Relaxed structures: Ge2InSbTe5

A uniaxial stress strained Ge2InSbTe5 along [1-100]. Positive strain is tensile. Indices refer to the conventional cell of the ordered crystal (P3m1). The atoms and the rest of the lattice relaxed, so that the only stress is the imposed one.

Ge2InSbTe5 (P3m1), -3% uniaxial strain along [1-100], relaxed in rVV10:
{"group": "Cm", "cell": {"a": 7.25, "b": 4.359, "c": 17.801, "beta": 90.83}, "sites": [["Ge", "2a", 0.0011, 0, 0.6626], ["Ge", "2a", 0.4999, 0.5, 0.3396], ["In", "2a", 0.3309, 0, 0.8835], ["Sb", "2a", 0.1662, 0.5, 0.1114], ["Te", "2a", 0.0031, 0, 0.9962], ["Te", "2a", 0.1655, 0.5, 0.7924], ["Te", "2a", 0.1657, 0.5, 0.4208], ["Te", "2a", 0.3318, 0, 0.2122], ["Te", "2a", 0.3357, 0, 0.5813]]}

Ge2InSbTe5 (P3m1), -1.5% uniaxial strain along [1-100], relaxed in rVV10:
{"group": "Cm", "cell": {"a": 7.362, "b": 4.335, "c": 17.699, "beta": 90.29}, "sites": [["Ge", "2a", 0.0002, 0, 0.6624], ["Ge", "2a", 0.0002, 0, 0.3398], ["In", "2a", 0.3319, 0, 0.8832], ["Sb", "2a", 0.1663, 0.5, 0.1116], ["Te", "2a", 0.0023, 0, 0.9962], ["Te", "2a", 0.1661, 0.5, 0.421], ["Te", "2a", 0.1662, 0.5, 0.7922], ["Te", "2a", 0.3324, 0, 0.2123], ["Te", "2a", 0.3345, 0, 0.5812]]}

Ge2InSbTe5 (P3m1), +1.5% uniaxial strain along [1-100], relaxed in rVV10:
{"group": "Cm", "cell": {"a": 7.586, "b": 4.298, "c": 17.473, "beta": 90.08}, "sites": [["Ge", "2a", 0.0007, 0, 0.3403], ["Ge", "2a", 0.4991, 0.5, 0.6622], ["In", "2a", 0.1646, 0.5, 0.8827], ["Sb", "2a", 0.3326, 0, 0.112], ["Te", "2a", 0.0038, 0, 0.9961], ["Te", "2a", 0.1658, 0.5, 0.2123], ["Te", "2a", 0.1675, 0.5, 0.5812], ["Te", "2a", 0.3329, 0, 0.4214], ["Te", "2a", 0.3331, 0, 0.7918]]}

Ge2InSbTe5 (P3m1), +3% uniaxial strain along [1-100], relaxed in rVV10:
{"group": "Cm", "cell": {"a": 7.698, "b": 4.284, "c": 17.364, "beta": 90.08}, "sites": [["Ge", "2a", 0.002, 0, 0.6594], ["Ge", "2a", 0.497, 0.5, 0.3381], ["In", "2a", 0.161, 0.5, 0.1179], ["Sb", "2a", 0.3314, 0, 0.8878], ["Te", "2a", 0.01, 0, 0.0036], ["Te", "2a", 0.1654, 0.5, 0.7876], ["Te", "2a", 0.1679, 0.5, 0.4188], ["Te", "2a", 0.3326, 0, 0.5784], ["Te", "2a", 0.3328, 0, 0.2085]]}

Ge2InSbTe5 (P3m1), +3% uniaxial strain along [1-100], other dimensions held, relaxed in rVV10:
{"group": "Cm", "cell": {"a": 7.698, "b": 4.315, "c": 17.588, "beta": 90.0}, "sites": [["Ge", "2a", 0.0024, 0, 0.3403], ["Ge", "2a", 0.4971, 0.5, 0.6622], ["In", "2a", 0.1604, 0.5, 0.8829], ["Sb", "2a", 0.3316, 0, 0.1115], ["Te", "2a", 0.0093, 0, 0.9966], ["Te", "2a", 0.1668, 0.5, 0.5824], ["Te", "2a", 0.1669, 0.5, 0.2102], ["Te", "2a", 0.3314, 0, 0.7938], ["Te", "2a", 0.3341, 0, 0.4202]]}
